Relaxed structures: AgInS2

Shear strain was applied to AgInS2 between [100] and [001]. The strain is the decrease of the right angle between them, in hundredths of a radian. Only the atoms relaxed in the strained cells.

AgInS2 (I-42d), relaxed in OFR2 (VASP):
{"group": "I-42d", "cell": {"a": 5.839, "c": 11.306}, "sites": [["Ag", "4a", 0, 0, 0], ["In", "4b", 0, 0, 0.5], ["S", "8d", 0.2422, 0.75, 0.625]]}

AgInS2 (I-42d), relaxed in B3LYP (our DFT code):
{"group": "I-42d", "cell": {"a": 6.021, "c": 11.534}, "sites": [["Ag", "4a", 0, 0, 0], ["In", "4b", 0, 0, 0.5], ["S", "8d", 0.2319, 0.75, 0.625]]}

AgInS2 (I-42d), relaxed in optB88-vdW (CP2K):
{"group": "I-42d", "cell": {"a": 5.961, "c": 11.469}, "sites": [["Ag", "4a", 0, 0, 0], ["In", "4b", 0, 0, 0.5], ["S", "8d", 0.2408, 0.75, 0.625]]}

AgInS2 (I-42d), +1.5% shear strain between [100] and [001], relaxed in HSE06 (our DFT code):
{"group": "C2", "cell": {"a": 12.72, "b": 5.915, "c": 5.916, "beta": 116.85}, "sites": [["Ag", "4c", 0.125, 0.1285, 0.3772], ["In", "4c", 0.125, 0.6251, 0.8741], ["S", "2a", 0, 0.3878, 0], ["S", "2b", 0, 0.8576, 0.5], ["S", "4c", 0.2488, 0.8736, 0.2338]]}

AgInS2 (I-42d), +1.5% shear strain between [100] and [001], relaxed in PBEsol (our DFT code):
{"group": "C2", "cell": {"a": 12.66, "b": 5.801, "c": 5.801, "beta": 116.41}, "sites": [["Ag", "4c", 0.125, 0.1288, 0.3769], ["In", "4c", 0.125, 0.6252, 0.8742], ["S", "2a", 0, 0.377, 0], ["S", "2b", 0, 0.8682, 0.5], ["S", "4c", 0.2489, 0.8734, 0.2446]]}

AgInS2 (I-42d), +1.5% shear strain between [100] and [001], relaxed in r2SCAN (our DFT code):
{"group": "C2", "cell": {"a": 12.694, "b": 5.897, "c": 5.897, "beta": 116.82}, "sites": [["Ag", "4c", 0.1249, 0.1292, 0.3783], ["In", "4c", 0.125, 0.6247, 0.8743], ["S", "2a", 0, 0.3839, 0], ["S", "2b", 0, 0.8602, 0.5], ["S", "4c", 0.2485, 0.874, 0.2368]]}

AgInS2 (I-42d), +1.5% shear strain between [100] and [001], relaxed in r2SCAN+D3(BJ) (our DFT code):
{"group": "C2", "cell": {"a": 12.621, "b": 5.866, "c": 5.866, "beta": 116.83}, "sites": [["Ag", "4c", 0.125, 0.1296, 0.3788], ["In", "4c", 0.125, 0.6245, 0.8742], ["S", "2a", 0, 0.3826, 0], ["S", "2b", 0, 0.8611, 0.5], ["S", "4c", 0.2483, 0.874, 0.2376]]}

AgInS2 (I-42d), +1.5% shear strain between [100] and [001], relaxed in B3LYP (our DFT code):
{"group": "C2", "cell": {"a": 12.931, "b": 6.021, "c": 6.021, "beta": 116.89}, "sites": [["Ag", "4c", 0.125, 0.128, 0.3765], ["In", "4c", 0.125, 0.6253, 0.8742], ["S", "2a", 0, 0.3912, 0], ["S", "2b", 0, 0.8549, 0.5], ["S", "4c", 0.2491, 0.8736, 0.231]]}

AgInS2 (I-42d), +1.5% shear strain between [100] and [001], relaxed in optB88-vdW (CP2K):
{"group": "C2", "cell": {"a": 12.847, "b": 5.961, "c": 5.961, "beta": 116.78}, "sites": [["Ag", "4c", 0.125, 0.1291, 0.378], ["In", "4c", 0.125, 0.6248, 0.8742], ["S", "2a", 0, 0.3815, 0], ["S", "2b", 0, 0.8631, 0.5], ["S", "4c", 0.2485, 0.8738, 0.2393]]}

AgInS2 (I-42d), +3% shear strain between [100] and [001], relaxed in HSE06 (our DFT code):
{"group": "C2", "cell": {"a": 12.641, "b": 5.915, "c": 5.916, "beta": 116.17}, "sites": [["Ag", "4c", 0.1249, 0.1321, 0.3795], ["In", "4c", 0.125, 0.6252, 0.8734], ["S", "2a", 0, 0.3854, 0], ["S", "2b", 0, 0.8552, 0.5], ["S", "4c", 0.2477, 0.8724, 0.2327]]}

AgInS2 (I-42d), +3% shear strain between [100] and [001], relaxed in PBEsol (our DFT code):
{"group": "C2", "cell": {"a": 12.583, "b": 5.801, "c": 5.802, "beta": 115.72}, "sites": [["Ag", "4c", 0.1248, 0.1326, 0.3788], ["In", "4c", 0.1251, 0.6252, 0.8733], ["S", "2a", 0, 0.3747, 0], ["S", "2b", 0, 0.8658, 0.5], ["S", "4c", 0.2478, 0.8719, 0.2436]]}

AgInS2 (I-42d), +3% shear strain between [100] and [001], relaxed in r2SCAN (our DFT code):
{"group": "C2", "cell": {"a": 12.616, "b": 5.897, "c": 5.897, "beta": 116.14}, "sites": [["Ag", "4c", 0.1248, 0.1335, 0.3813], ["In", "4c", 0.1251, 0.6245, 0.8735], ["S", "2a", 0, 0.3812, 0], ["S", "2b", 0, 0.8574, 0.5], ["S", "4c", 0.247, 0.8727, 0.2355]]}

AgInS2 (I-42d), +3% shear strain between [100] and [001], relaxed in r2SCAN+D3(BJ) (our DFT code):
{"group": "C2", "cell": {"a": 12.543, "b": 5.866, "c": 5.867, "beta": 116.15}, "sites": [["Ag", "4c", 0.1247, 0.1343, 0.383], ["In", "4c", 0.1251, 0.624, 0.8739], ["S", "2a", 0, 0.3791, 0], ["S", "2b", 0, 0.8576, 0.5], ["S", "4c", 0.2464, 0.8734, 0.236]]}

AgInS2 (I-42d), +3% shear strain between [100] and [001], relaxed in B3LYP (our DFT code):
{"group": "C2", "cell": {"a": 12.852, "b": 6.021, "c": 6.021, "beta": 116.21}, "sites": [["Ag", "4c", 0.1249, 0.131, 0.3781], ["In", "4c", 0.125, 0.6257, 0.8734], ["S", "2a", 0, 0.3893, 0], ["S", "2b", 0, 0.853, 0.5], ["S", "4c", 0.2482, 0.8722, 0.2302]]}

AgInS2 (I-42d), +3% shear strain between [100] and [001], relaxed in optB88-vdW (CP2K):
{"group": "C2", "cell": {"a": 12.768, "b": 5.961, "c": 5.962, "beta": 116.1}, "sites": [["Ag", "4c", 0.1248, 0.1339, 0.3825], ["In", "4c", 0.1251, 0.624, 0.8738], ["S", "2a", 0, 0.3778, 0], ["S", "2b", 0, 0.8595, 0.5], ["S", "4c", 0.2465, 0.8734, 0.2376]]}

AgInS2 (I-42d), +4.5% shear strain between [100] and [001], relaxed in HSE06 (our DFT code):
{"group": "C2", "cell": {"a": 12.563, "b": 5.915, "c": 5.917, "beta": 115.49}, "sites": [["Ag", "4c", 0.1247, 0.1355, 0.3812], ["In", "4c", 0.1251, 0.6255, 0.8726], ["S", "2a", 0, 0.3834, 0], ["S", "2b", 0, 0.8529, 0.5], ["S", "4c", 0.2466, 0.8709, 0.2319]]}

AgInS2 (I-42d), +4.5% shear strain between [100] and [001], relaxed in PBEsol (our DFT code):
{"group": "C2", "cell": {"a": 12.506, "b": 5.801, "c": 5.803, "beta": 115.04}, "sites": [["Ag", "4c", 0.1247, 0.1364, 0.3808], ["In", "4c", 0.1251, 0.6253, 0.8725], ["S", "2a", 0, 0.3723, 0], ["S", "2b", 0, 0.8634, 0.5], ["S", "4c", 0.2466, 0.8704, 0.2427]]}

AgInS2 (I-42d), +4.5% shear strain between [100] and [001], relaxed in r2SCAN (our DFT code):
{"group": "C2", "cell": {"a": 12.538, "b": 5.897, "c": 5.898, "beta": 115.45}, "sites": [["Ag", "4c", 0.1245, 0.1377, 0.3843], ["In", "4c", 0.1251, 0.6243, 0.8728], ["S", "2a", 0, 0.3783, 0], ["S", "2b", 0, 0.8547, 0.5], ["S", "4c", 0.2455, 0.8715, 0.2342]]}

AgInS2 (I-42d), +4.5% shear strain between [100] and [001], relaxed in r2SCAN+D3(BJ) (our DFT code):
{"group": "C2", "cell": {"a": 12.466, "b": 5.866, "c": 5.867, "beta": 115.47}, "sites": [["Ag", "4c", 0.1243, 0.1387, 0.3865], ["In", "4c", 0.1252, 0.6236, 0.8733], ["S", "2a", 0, 0.376, 0], ["S", "2b", 0, 0.8543, 0.5], ["S", "4c", 0.2448, 0.8725, 0.2347]]}

AgInS2 (I-42d), +4.5% shear strain between [100] and [001], relaxed in OFR2 (VASP):
{"group": "C2", "cell": {"a": 12.493, "b": 5.839, "c": 5.841, "beta": 115.26}, "sites": [["Ag", "4c", 0.1244, 0.1385, 0.3856], ["In", "4c", 0.1252, 0.6238, 0.8731], ["S", "2a", 0, 0.3734, 0], ["S", "2b", 0, 0.8577, 0.5], ["S", "4c", 0.245, 0.8722, 0.2379]]}

AgInS2 (I-42d), +4.5% shear strain between [100] and [001], relaxed in B3LYP (our DFT code):
{"group": "C2", "cell": {"a": 12.772, "b": 6.021, "c": 6.022, "beta": 115.52}, "sites": [["Ag", "4c", 0.1248, 0.134, 0.3796], ["In", "4c", 0.1251, 0.626, 0.8726], ["S", "2a", 0, 0.3875, 0], ["S", "2b", 0, 0.851, 0.5], ["S", "4c", 0.2473, 0.8708, 0.2294]]}

AgInS2 (I-42d), +4.5% shear strain between [100] and [001], relaxed in optB88-vdW (CP2K):
{"group": "C2", "cell": {"a": 12.689, "b": 5.961, "c": 5.963, "beta": 115.42}, "sites": [["Ag", "4c", 0.1246, 0.1384, 0.3866], ["In", "4c", 0.1251, 0.6234, 0.8733], ["S", "2a", 0, 0.3744, 0], ["S", "2b", 0, 0.8562, 0.5], ["S", "4c", 0.2446, 0.8729, 0.2362]]}
